Computed properties of Nb4Ag3Au5 (I4mm)

Nb4Ag3Au5 was modelled from TiAg2 (P4/nmm) by replacing 62.5% of the Ag by Au in an ordered pattern, then rearranging the Au and Ag atoms into a pattern of space group I4mm, then replacing Ti by Nb.

How was it computed?
r2SCAN: meta-GGA DFT (VASP), gave the structure
PBEsol: plane-wave DFT (VASP), relaxed for itself
MACE-MPA-0: machine-learned potential, relaxed for itself

Computing times, on virtual CPUs of a shared Intel Xeon server
Method | k-points | One run
r2SCAN (VASP) | 8×8×8 | 3.2 min on 8 CPUs
PBEsol (VASP) | 8×8×8 | 4.8 min on 4 CPUs
MS0 (VASP) | 8×8×8 | 9.9 min on 4 CPUs
MACE-MPA-0 | n/a | under 1 s on 1 CPU
One run is the wall time to compute the 12-atom cell from scratch, at fixed geometry with those k-points, plus any analysis of its bands, orbitals and charges, which differs between methods.

The cell's proportions changed by 25% as it relaxed. A machine-learned potential finds that this structure, once disturbed, distorts and gains at least 5 meV per atom. The density of states is a broadened average over interpolated bands, and can be 20% or more from the value at the Fermi level itself.

Where are the atoms?
The crystal is tetragonal, I4mm (No. 107), with a = 4.020 Å, c = 26.064 Å. Its sites are Nb 4b (0, 1/2, 0.2936), 2a (0, 0, 0.7063), 2a (0, 0, 0.2063); Au 4b (0, 1/2, 0.4600), 4b (0, 1/2, 0.1254), 2a (0, 0, 0.3743); Ag 2a (0, 0, 0.5421), 2a (0, 0, 0.0422), 2a (0, 0, 0.8786).

What does the calculation predict?
Property | Method and value
Formation energy (eV/atom) | r2SCAN gives −0.096, PBEsol gives −0.088, MACE-MPA-0 gives −0.084
Volume per atom (Å³) | r2SCAN gives 17.55, PBEsol gives 16.98, MACE-MPA-0 gives 17.88
Density of states within 0.4 eV of E_F (states/eV per atom) | r2SCAN gives 0.45, PBEsol gives 0.48

It has no band gap in r2SCAN.

What is known of its stability?
At 0 K, MACE-MPA-0 finds almost no stiffness against one strain.